Relaxed structures: Co2FeAl

In Co2FeAl, one Fe atom in 8 was replaced by Mo or Pt. All runs used one cell of 32 atoms, in which the atoms and the lattice relaxed.

Mo substituting for Fe in Co2FeAl (Fm-3m), 1 in 8, spin-polarized, relaxed in PBEsol:
{"group": "Fm-3m", "cell": {"a": 11.311}, "sites": [["Al", "8c", 0.25, 0.25, 0.25], ["Al", "24e", 0, 0, 0.2525], ["Co", "32f", 0.1253, 0.1253, 0.3747], ["Co", "32f", 0.1257, 0.1257, 0.1257], ["Fe", "4b", 0, 0, 0.5], ["Fe", "24d", 0, 0.25, 0.25], ["Mo", "4a", 0, 0, 0]]}

Mo substituting for Fe in Co2FeAl (Fm-3m), 1 in 8, spin-polarized, relaxed in HSE06:
{"group": "Fm-3m", "cell": {"a": 11.427}, "sites": [["Al", "8c", 0.25, 0.25, 0.25], ["Al", "24e", 0, 0, 0.2529], ["Co", "32f", 0.125, 0.125, 0.125], ["Co", "32f", 0.1254, 0.1254, 0.3746], ["Fe", "4b", 0, 0, 0.5], ["Fe", "24d", 0, 0.25, 0.25], ["Mo", "4a", 0, 0, 0]]}

Pt substituting for Fe in Co2FeAl (Fm-3m), 1 in 8, spin-polarized, relaxed in PBEsol:
{"group": "Fm-3m", "cell": {"a": 11.31}, "sites": [["Al", "8c", 0.25, 0.25, 0.25], ["Al", "24e", 0, 0, 0.2501], ["Co", "32f", 0.1248, 0.1248, 0.3752], ["Co", "32f", 0.1278, 0.1278, 0.1278], ["Fe", "4b", 0, 0, 0.5], ["Fe", "24d", 0, 0.25, 0.25], ["Pt", "4a", 0, 0, 0]]}

Pt substituting for Fe in Co2FeAl (Fm-3m), 1 in 8, spin-polarized, relaxed in HSE06:
{"group": "Fm-3m", "cell": {"a": 11.502}, "sites": [["Al", "8c", 0.25, 0.25, 0.25], ["Al", "24e", 0, 0, 0.2554], ["Co", "32f", 0.1251, 0.1251, 0.3749], ["Co", "32f", 0.1261, 0.1261, 0.1261], ["Fe", "4b", 0, 0, 0.5], ["Fe", "24d", 0, 0.25, 0.25], ["Pt", "4a", 0, 0, 0]]}
